Relaxed structures: ZrCl4

In ZrCl4, every Zr atom was replaced by Ti, Sn or Hf. Each began in the structure of ZrCl4, and the atoms and the lattice relaxed within its symmetry.

ZrCl4 (P2/c), relaxed in LDA (SIESTA):
{"group": "P2/c", "cell": {"a": 6.065, "b": 7.072, "c": 6.016, "beta": 108.8}, "sites": [["Cl", "4g", 0.2389, 0.1123, 0.9937], ["Cl", "4g", 0.2644, 0.3767, 0.4955], ["Zr", "2e", 0, 0.1716, 0.25]]}

TiCl4 (P2/c), relaxed in LDA (SIESTA):
{"group": "P2/c", "cell": {"a": 5.873, "b": 6.9, "c": 5.754, "beta": 108.42}, "sites": [["Cl", "4g", 0.2345, 0.1117, 0.9969], ["Cl", "4g", 0.255, 0.367, 0.4848], ["Ti", "2e", 0, 0.1664, 0.25]]}

SnCl4 (P2/c), relaxed in LDA (SIESTA):
{"group": "P2/c", "cell": {"a": 6.045, "b": 6.961, "c": 6.043, "beta": 107.66}, "sites": [["Cl", "4g", 0.2412, 0.1165, 0.9813], ["Cl", "4g", 0.2721, 0.3787, 0.491], ["Sn", "2e", 0, 0.1694, 0.25]]}

HfCl4 (P2/c), relaxed in LDA (SIESTA):
{"group": "P2/c", "cell": {"a": 6.044, "b": 7.054, "c": 5.978, "beta": 108.83}, "sites": [["Cl", "4g", 0.2369, 0.112, 0.994], ["Cl", "4g", 0.2626, 0.3737, 0.4921], ["Hf", "2e", 0, 0.1686, 0.25]]}

TiCl4 (P2/c), held on the lattice of ZrCl4, relaxed in LDA (SIESTA):
{"group": "P2/c", "cell": {"a": 6.066, "b": 7.072, "c": 6.018, "beta": 108.85}, "sites": [["Cl", "4g", 0.2236, 0.1092, 0.0006], ["Cl", "4g", 0.2522, 0.3571, 0.4695], ["Ti", "2e", 0, 0.16, 0.25]]}
